Crystal record: PbSbO3 (Fm-3m)

This crystal was derived from PbBiO3 (Fm-3m; itself made from BaBiO3 by substitution) by replacing Bi by Sb.

VASP relaxed the cell in PBEsol, with PBE PAW potentials (O, Sb, Pb_d), a 520 eV cutoff, Gaussian smearing of 0.1 eV. That geometry also served for the hybrid HSE06 (VASP) and r2SCAN (VASP). A copy was also relaxed with the machine-learned potential SevenNet-l3i5.

Computing times, on virtual CPUs of a shared server
Method | k-points | One run
PBEsol (VASP) | 7×7×7 | 1.9 min on 1 CPU
r2SCAN (VASP) | 7×7×7 | 3.4 min on 1 CPU
HSE06 (VASP) | 4×4×4 | 4.5 min on 8 CPUs
SevenNet-l3i5 | n/a | under 1 s on 1 CPU
One run is the wall time to compute the 10-atom cell from scratch, at fixed geometry with those k-points, plus any analysis of its bands, orbitals and charges, which differs between methods.

A machine-learned potential finds that this structure, once disturbed, distorts and gains at least 63 meV per atom. Spin-orbit coupling is left out of the properties listed below, though the crystal holds Pb.

The crystal is cubic (Fm-3m). Its primitive cell in fractional coordinates:
a, b, c = 5.909, 5.909, 5.909 Å; α, β, γ = 60°, 60°, 60°
O 0.76 0.76 0.24
O 0.24 0.24 0.76
O 0.24 0.76 0.76
O 0.76 0.24 0.24
O 0.76 0.24 0.76
O 0.24 0.76 0.24
Pb 0.75 0.75 0.75
Pb 0.25 0.25 0.25
Sb 0.5 0.5 0.5
Sb 0 0 0

Sb has 6 O at 2.01 to 2.17 Å.

Property | Method and value
Band gap (eV) | PBEsol gives 0.05, HSE06 gives 0.61, r2SCAN gives 0.22
Formation energy (eV/atom) | PBEsol gives −1.243
Volume per atom (Å³) | PBEsol gives 14.59, SevenNet-l3i5 gives 15.07

At 0 K, PBEsol finds a vibration that is very soft or unstable.